Relaxed structures: Sr2Rh2GeSi

In Sr2Rh2GeSi, every Rh atom was replaced by Co, Ni, Pd or Ir. Each began in the structure of Sr2Rh2GeSi, and the atoms and the lattice relaxed within its symmetry.

Sr2Rh2GeSi (P4mm), relaxed in LDA (GPAW) (doubtful: it relaxed to a cell whose proportions differ from the given one's by over 8%):
{"group": "P4mm", "cell": {"a": 4.076, "c": 8.156}, "sites": [["Ge", "1a", 0, 0, 0.5286], ["Rh", "2c", 0, 0.5, 0.6958], ["Si", "1b", 0.5, 0.5, 0.8421], ["Sr", "1a", 0, 0, 0.008], ["Sr", "1b", 0.5, 0.5, 0.3756]]}

Sr2Rh2GeSi (P4mm), relaxed in TPSS (VASP):
{"group": "P4mm", "cell": {"a": 4.128, "c": 8.331}, "sites": [["Ge", "1a", 0, 0, 0.5295], ["Rh", "2c", 0, 0.5, 0.6961], ["Si", "1b", 0.5, 0.5, 0.8408], ["Sr", "1a", 0, 0, 0.0052], ["Sr", "1b", 0.5, 0.5, 0.3782]]}

Sr2Co2GeSi (P4mm), relaxed in PBEsol (VASP):
{"group": "P4mm", "cell": {"a": 3.905, "c": 8.795}, "sites": [["Co", "2c", 0, 0.5, 0.6957], ["Ge", "1a", 0, 0, 0.5528], ["Si", "1b", 0.5, 0.5, 0.8206], ["Sr", "1a", 0, 0, 0.9945], ["Sr", "1b", 0.5, 0.5, 0.3865]]}

Sr2Ni2GeSi (P4mm), relaxed in PBEsol (VASP):
{"group": "P4mm", "cell": {"a": 4.011, "c": 8.502}, "sites": [["Ge", "1a", 0, 0, 0.5506], ["Ni", "2c", 0, 0.5, 0.6956], ["Si", "1b", 0.5, 0.5, 0.8229], ["Sr", "1a", 0, 0, 0.9932], ["Sr", "1b", 0.5, 0.5, 0.3878]]}

Sr2Pd2GeSi (P4mm), relaxed in PBEsol (VASP):
{"group": "P4mm", "cell": {"a": 4.367, "c": 7.12}, "sites": [["Ge", "1a", 0, 0, 0.5074], ["Pd", "2c", 0, 0.5, 0.697], ["Si", "1b", 0.5, 0.5, 0.862], ["Sr", "1a", 0, 0, 0.0188], ["Sr", "1b", 0.5, 0.5, 0.3636]]}

Sr2Ir2GeSi (P4mm), relaxed in PBEsol (VASP):
{"group": "P4mm", "cell": {"a": 4.12, "c": 8.238}, "sites": [["Ge", "1a", 0, 0, 0.5261], ["Ir", "2c", 0, 0.5, 0.696], ["Si", "1b", 0.5, 0.5, 0.8429], ["Sr", "1a", 0, 0, 0.0064], ["Sr", "1b", 0.5, 0.5, 0.3783]]}

Sr2Ir2GeSi (P4mm), relaxed in LDA (GPAW) (doubtful: it relaxed to a cell whose proportions differ from the given one's by over 8%):
{"group": "P4mm", "cell": {"a": 4.093, "c": 7.961}, "sites": [["Ge", "1a", 0, 0, 0.5207], ["Ir", "2c", 0, 0.5, 0.6959], ["Si", "1b", 0.5, 0.5, 0.8482], ["Sr", "1a", 0, 0, 0.0117], ["Sr", "1b", 0.5, 0.5, 0.3733]]}

Sr2Ir2GeSi (P4mm), relaxed in TPSS (VASP):
{"group": "P4mm", "cell": {"a": 4.142, "c": 8.239}, "sites": [["Ge", "1a", 0, 0, 0.525], ["Ir", "2c", 0, 0.5, 0.6962], ["Si", "1b", 0.5, 0.5, 0.8439], ["Sr", "1a", 0, 0, 0.0065], ["Sr", "1b", 0.5, 0.5, 0.3781]]}

Sr2Co2GeSi (P4mm), held on the lattice of Sr2Rh2GeSi, relaxed in r2SCAN (VASP):
{"group": "P4mm", "cell": {"a": 4.109, "c": 8.94}, "sites": [["Co", "2c", 0, 0.5, 0.6954], ["Ge", "1a", 0, 0, 0.5629], ["Si", "1b", 0.5, 0.5, 0.8094], ["Sr", "1a", 0, 0, 0.98], ["Sr", "1b", 0.5, 0.5, 0.4026]]}

Sr2Co2GeSi (P4mm), held on the lattice of Sr2Rh2GeSi, relaxed in PBEsol (VASP):
{"group": "P4mm", "cell": {"a": 4.096, "c": 8.427}, "sites": [["Co", "2c", 0, 0.5, 0.6955], ["Ge", "1a", 0, 0, 0.5554], ["Si", "1b", 0.5, 0.5, 0.8165], ["Sr", "1a", 0, 0, 0.9875], ["Sr", "1b", 0.5, 0.5, 0.3953]]}
